Computed properties of Sr2CaPd3Si6 (C2/m)

This crystal was modelled from SrNiSi2 (R-3m) by replacing 33.3% of the Sr by Ca in an ordered pattern, then replacing Ni by Pd.

Method
r2SCAN: meta-GGA DFT, gave the structure
PBEsol: plane-wave DFT, relaxed for itself
SevenNet-0: machine-learned potential, relaxed for itself

Computing times, on virtual CPUs of a shared AMD EPYC server
Method | k-points | One run
r2SCAN | 6×6×6 | 2.2 min on 1 CPU
PBEsol | 6×6×6 | 66 s on 1 CPU
r2SCAN (second run) | 6×6×6 | 87 s on 1 CPU
SevenNet-0 | n/a | under 1 s on 1 CPU
One run is the wall time to compute the 12-atom cell from scratch, at fixed geometry with those k-points, plus any analysis of its bands, orbitals and charges, which differs between methods.

The density of states is a broadened average over interpolated bands, and can be 20% or more from the value at the Fermi level itself.

Structure
The crystal is monoclinic (C2/m). Its primitive cell in POSCAR format:
Sr2CaPd3Si6
1.0
-2.0631 -1.1911 -5.5501
-0.0215 7.1324 0.0113
6.1445 3.5476 0.0226
Si Pd Ca Sr
6 3 1 2
Direct
0.3732 0.6704 0.4547
0.3752 0 0.7961
0.3732 0.3296 0.1251
0.6248 0 0.2039
0.6268 0.3296 0.5453
0.6268 0.6704 0.8749
0.5 0 0.5
0.5 0.3363 0.8318
0.5 0.6637 0.1682
0 0 0
0 0.3326 0.3337
0 0.6674 0.6663

Stability
At 0 K, r2SCAN finds no imaginary vibration at the zone centre, though SevenNet-0 finds it unstable against strain.

Properties
Property | r2SCAN | PBEsol | SevenNet-0
Formation energy (eV/atom) | −0.616 | −0.648 | −0.611
Volume per atom (Å³) | 20.28 | 19.73 | 20.37
Bulk modulus (GPa) | n/a | 81 | n/a
Density of states within 0.4 eV of E_F (states/eV per atom) | 0.27 | 0.31 | n/a
Highest phonon at Γ (cm⁻¹) | 329 | 332 | 322

It has no band gap in r2SCAN.